Relaxed structures: FeCo4

A uniaxial stress strained FeCo4 along [100]. Positive strain is tensile. Indices refer to the conventional cell of the ordered crystal (I4/mmm). On the cubic axes of the simpler crystal in which Fe and Co aren't told apart, [100] is of the type <110>. The atoms and the rest of the lattice relaxed, so that the only stress is the imposed one.

FeCo4 (I4/mmm), -2% uniaxial strain along [100], spin-polarized, relaxed in PBEsol (VASP):
{"group": "Immm", "cell": {"a": 2.403, "b": 2.448, "c": 17.752}, "sites": [["Co", "4i", 0, 0, 0.1034], ["Co", "4i", 0, 0, 0.3002], ["Fe", "2c", 0, 0, 0.5]]}

FeCo4 (I4/mmm), -1% uniaxial strain along [100], spin-polarized, relaxed in PBEsol (VASP):
{"group": "Immm", "cell": {"a": 2.428, "b": 2.45, "c": 17.647}, "sites": [["Co", "4i", 0, 0, 0.1035], ["Co", "4i", 0, 0, 0.3003], ["Fe", "2c", 0, 0, 0.5]]}

FeCo4 (I4/mmm), +1% uniaxial strain along [100], spin-polarized, relaxed in PBEsol (VASP):
{"group": "Immm", "cell": {"a": 2.455, "b": 2.477, "c": 17.422}, "sites": [["Co", "4i", 0, 0, 0.1036], ["Co", "4i", 0, 0, 0.3003], ["Fe", "2c", 0, 0, 0.5]]}

FeCo4 (I4/mmm), +2% uniaxial strain along [100], spin-polarized, relaxed in PBEsol (VASP):
{"group": "Immm", "cell": {"a": 2.458, "b": 2.501, "c": 17.297}, "sites": [["Co", "4i", 0, 0, 0.1036], ["Co", "4i", 0, 0, 0.3003], ["Fe", "2c", 0, 0, 0.5]]}

FeCo4 (I4/mmm), +2% uniaxial strain along [100], other dimensions held, spin-polarized, relaxed in PBEsol (VASP):
{"group": "Immm", "cell": {"a": 2.452, "b": 2.501, "c": 17.537}, "sites": [["Co", "4i", 0, 0, 0.1037], ["Co", "4i", 0, 0, 0.3003], ["Fe", "2c", 0, 0, 0.5]]}
